Computed properties of Sb2TeSe2 (C2/m)

This crystal was built from Sb2Te3 (R-3m) by replacing 66.7% of the Te by Se in an ordered pattern.

Method
r2SCAN+D3(BJ): meta-GGA DFT (VASP), gave the structure
HSE06+D3(BJ): hybrid DFT (VASP), at the r2SCAN+D3(BJ) geometry
rev-vdW-DF2: plane-wave DFT (VASP), relaxed for itself

Computing times, on virtual CPUs of a shared Intel Xeon server
Method | k-points | One run
r2SCAN+D3(BJ) (VASP) | 5×3×5 | 3.8 min on 1 CPU
rev-vdW-DF2 (VASP) | 5×3×5 | 2.2 min on 1 CPU
r2SCAN+rVV10 (VASP) | 5×3×5 | 5.4 min on 1 CPU
r2SCANh (VASP) | 3×2×3 | 4 min on 2 CPUs
HSE06+D3(BJ) (VASP) | 3×2×3 | 6.3 min on 2 CPUs
One run is the wall time to compute the 10-atom cell from scratch, at fixed geometry with those k-points, plus any analysis of its bands, orbitals and charges, which differs between methods.

Spin-orbit coupling is left out of the properties listed below, though the crystal holds Sb and Te.

Properties
Property | r2SCAN+D3(BJ) | HSE06+D3(BJ) | rev-vdW-DF2
Band gap (eV) | 0.19 | 0.34 | 0.00
Formation energy (eV/atom) | −0.239 | n/a | −0.234
Volume per atom (Å³) | 29.07 | n/a | 29.01
Bulk modulus (GPa) | 31 | n/a | 36
Shear modulus (GPa) | 20 | n/a | 22
Debye temperature from elasticity (K) | 196 | n/a | 204

The r2SCAN+D3(BJ) gap is so narrow that the bands may be crossed or inverted. BEEF-vdW in the program VASP disagrees on the volume per atom, giving 31.55 Å³.

Stability
At 0 K, rev-vdW-DF2 finds no imaginary vibration at the zone centre. Its r2SCAN+D3(BJ) energy of mixing from Sb2Te3 and Sb2Se3 in the R-3m structure is −7 meV/atom.

Structure
data_Sb2TeSe2
_symmetry_space_group_name_H-M 'C2/m'
_symmetry_Int_Tables_number 12
_cell_length_a 20.122
_cell_length_b 4.111
_cell_length_c 7.1
_cell_angle_alpha 90
_cell_angle_beta 98.14
_cell_angle_gamma 90
loop_
_atom_site_label
_atom_site_fract_x
_atom_site_fract_y
_atom_site_fract_z
Sb1 0.1556 0 0.5514
Sb2 0.6605 0 0.0439
Se1 0.2488 0 0.2488
Se2 0.0829 0 0.8514
Te1 0.5686 0 0.344